Relaxed structures: InAlO3

In InAlO3, one O atom in 24 was replaced by N or Cl. All runs used one cell of 40 atoms, in which the atoms and the lattice relaxed.

N substituting for O in InAlO3 (R-3), 1 in 24, spin-polarized, relaxed in r2SCAN (VASP):
40
Lattice="5.1339 -2.9541 4.6953 5.0846 2.9261 -4.659 0.0005 5.912 4.6971" pbc="T T T"
In 5.078 2.926 -2.743
O 5.997 1.677 -1.046
O 3.574 2.798 -1.049
O 5.712 4.332 -1.022
Al 2.547 1.487 -0.166
Al 7.653 1.448 -0.144
Al 5.092 5.896 -0.146
Al 5.101 2.939 0.197
O 4.09 1.603 1.05
O 1.916 0.087 1.08
O 7.038 0.056 1.086
O 9.19 1.593 1.098
O 1.647 2.722 1.054
O 6.768 2.709 1.082
O 4.45 4.48 1.121
O 6.646 6.031 1.062
O 4.205 7.134 1.095
In 5.125 0.009 1.934
In 2.499 4.414 1.945
In 7.656 4.409 1.944
In 2.555 1.441 2.773
In 7.687 1.466 2.798
In 5.098 5.886 2.806
O 6.024 -1.258 3.639
O 3.604 -0.172 3.633
N 3.462 3.129 3.644
O 0.996 4.325 3.647
O 6.142 4.268 3.648
O 3.181 5.848 3.646
O 5.786 1.378 3.653
O 8.562 3.163 3.667
O 8.282 5.806 3.663
Al 5.156 2.924 4.559
Al 5.129 -0.011 4.866
Al 7.678 4.417 4.893
Al 2.568 4.483 4.878
O 4.495 1.543 5.77
O 6.652 3.095 5.776
O 4.23 4.218 5.789
In 5.108 2.981 7.485

N substituting for O in InAlO3 (R-3), 1 in 24, spin-polarized, relaxed in PBEsol (VASP):
40
Lattice="5.1407 -2.9591 4.6859 5.0987 2.9351 -4.6553 0.0003 5.9233 4.6887" pbc="T T T"
In 5.095 2.935 -2.745
O 6.008 1.682 -1.051
O 3.585 2.806 -1.051
O 5.724 4.339 -1.027
Al 2.553 1.493 -0.164
Al 7.67 1.452 -0.151
Al 5.105 5.911 -0.154
Al 5.112 2.946 0.196
O 1.923 0.092 1.084
O 7.052 0.06 1.083
O 4.096 1.609 1.051
O 9.206 1.596 1.093
O 1.651 2.728 1.055
O 6.785 2.715 1.079
O 4.462 4.495 1.118
O 6.661 6.042 1.055
O 4.221 7.148 1.094
In 5.134 0.012 1.924
In 2.509 4.42 1.945
In 7.672 4.419 1.934
In 2.563 1.452 2.78
In 7.701 1.469 2.793
In 5.107 5.899 2.802
O 6.031 -1.257 3.628
O 3.611 -0.173 3.622
O 5.793 1.379 3.637
N 3.46 3.146 3.636
O 0.997 4.339 3.637
O 6.159 4.281 3.634
O 8.3 5.816 3.648
O 3.188 5.861 3.637
O 8.576 3.172 3.653
Al 5.161 2.934 4.539
Al 5.136 -0.011 4.856
Al 7.693 4.426 4.884
Al 2.573 4.491 4.869
O 4.497 1.55 5.756
O 6.663 3.095 5.763
O 4.243 4.226 5.777
In 5.115 2.99 7.47

Cl substituting for O in InAlO3 (R-3), 1 in 24, relaxed in r2SCAN (VASP):
40
Lattice="5.2542 -2.9572 4.822 5.0804 2.8967 -4.67 0.0345 5.9757 4.8233" pbc="T T T"
In 4.926 2.887 -2.738
O 6.071 1.701 -0.982
O 3.572 2.808 -1.007
O 5.711 4.335 -0.946
Al 2.567 1.482 -0.177
Al 7.732 1.464 -0.022
Al 5.117 5.885 -0.039
Al 5.146 2.932 0.266
O 1.804 0.062 1.032
O 4.112 1.544 1.089
O 1.676 2.687 1.118
O 7.156 0.076 1.198
O 9.282 1.633 1.22
O 6.831 2.742 1.182
O 4.494 4.499 1.187
O 6.682 6.06 1.235
O 4.224 7.157 1.162
In 2.496 4.482 1.85
In 5.209 -0.045 1.991
In 7.776 4.449 2.084
In 2.419 1.156 2.721
In 7.788 1.522 2.942
In 5.188 5.92 2.985
Cl 3.639 3.023 3.604
O 3.715 -0.14 3.732
O 1.112 4.301 3.748
O 6.141 -1.226 3.77
O 3.226 5.861 3.792
O 5.973 1.445 3.945
O 8.7 3.202 3.874
O 6.288 4.317 3.874
O 8.412 5.89 3.883
Al 5.456 2.98 4.918
Al 5.278 0.024 5.024
Al 7.845 4.512 5.074
Al 2.549 4.566 5.079
O 4.283 4.25 5.895
O 4.689 1.597 6.015
O 6.816 3.265 6.084
In 5.28 2.996 7.839

Cl substituting for O in InAlO3 (R-3), 1 in 24, relaxed in PBEsol (VASP):
40
Lattice="5.2605 -2.9613 4.814 5.0905 2.9047 -4.6641 0.0361 5.9866 4.8152" pbc="T T T"
In 4.937 2.896 -2.736
O 6.076 1.706 -0.985
O 3.581 2.819 -1.005
O 5.72 4.342 -0.95
Al 2.571 1.484 -0.179
Al 7.744 1.471 -0.025
Al 5.131 5.899 -0.042
Al 5.153 2.937 0.267
O 1.804 0.067 1.028
O 4.116 1.546 1.092
O 1.682 2.693 1.119
O 7.166 0.081 1.199
O 9.293 1.638 1.22
O 6.846 2.75 1.18
O 4.504 4.513 1.191
O 6.693 6.07 1.231
O 4.238 7.172 1.162
In 2.502 4.492 1.842
In 5.216 -0.045 1.985
In 7.791 4.459 2.076
In 2.424 1.162 2.721
In 7.798 1.529 2.94
In 5.197 5.932 2.98
Cl 3.643 3.033 3.596
O 3.723 -0.139 3.723
O 1.121 4.31 3.735
O 6.145 -1.225 3.76
O 3.235 5.869 3.78
O 5.977 1.449 3.932
O 8.712 3.212 3.866
O 6.301 4.33 3.862
O 8.426 5.903 3.869
Al 5.465 2.989 4.91
Al 5.283 0.026 5.016
Al 7.859 4.523 5.066
Al 2.56 4.573 5.071
O 4.295 4.256 5.888
O 4.694 1.602 6.008
O 6.828 3.276 6.083
In 5.288 3.002 7.829
